Computed properties of La4Pd2Ag5 (P2/m)

The starting structure is a calculated one from the Alexandria database (agm005658611).

Method
We optimised the atoms and lattice with plane-wave r2SCAN in our DFT code, keeping the symmetry. We then ran the hybrid HSE06 (our DFT code) on the result. For comparison we relaxed it with PBEsol (our DFT code).

Computing times, on virtual CPUs of a shared AMD EPYC server
Method | k-points | One run
r2SCAN (our DFT code) | 4×8×4 | 2.3 min on 1 CPU
r2SCAN (VASP) | 4×8×4 | not given
PBEsol (our DFT code) | 4×8×4 | 96 s on 1 CPU
mBEEF (VASP) | 4×8×4 | not given
r2SCAN+SOC (our DFT code) | 4×8×4 | 94 s on 4 CPUs
HSE06 (our DFT code) | 4×8×4 | 85 s on 8 CPUs
HISS (our DFT code) | 4×8×4 | 87 s on 8 CPUs
One run is the wall time to compute the 11-atom cell from scratch, at fixed geometry with those k-points, plus any analysis of its bands, orbitals and charges, which differs between methods.

HSE06 tends to make a metal's bands too wide and its moments too large, so a GGA is often nearer to measurement. The density of states is a broadened average over interpolated bands, and can be 20% or more from the value at the Fermi level itself.

Structure
The crystal is monoclinic (P2/m). Its primitive cell in JSON:
{"lattice_angstrom": [[7.5021, 0.0, -0.0872], [0.0, 3.9776, 0.0], [-0.6664, 0.0, 9.2114]], "species": ["Pd", "Pd", "Ag", "Ag", "Ag", "Ag", "Ag", "La", "La", "La", "La"], "fractional": [[0.4277, 0.5, 0.3563], [0.5723, 0.5, 0.6437], [0.0, 0.5, 0.0], [0.0446, 0.5, 0.3148], [0.9554, 0.5, 0.6852], [0.3218, 0.5, 0.8578], [0.6782, 0.5, 0.1422], [0.2563, 0.0, 0.5706], [0.7437, 0.0, 0.4294], [0.3085, 0.0, 0.1371], [0.6915, 0.0, 0.8629]]}

Stability
At 0 K, PBEsol finds no imaginary vibration at the zone centre.

Properties
Property | Method and value
Formation energy (eV/atom) | r2SCAN gives −0.433, PBEsol gives −0.387
Volume per atom (Å³) | r2SCAN gives 24.97, PBEsol gives 23.89
Bulk modulus (GPa) | PBEsol gives 69
Density of states within 0.4 eV of E_F (states/eV per atom) | r2SCAN gives 0.66, HSE06 gives 0.56, PBEsol gives 0.68

It has no band gap in r2SCAN. It has none in HSE06 or HISS either.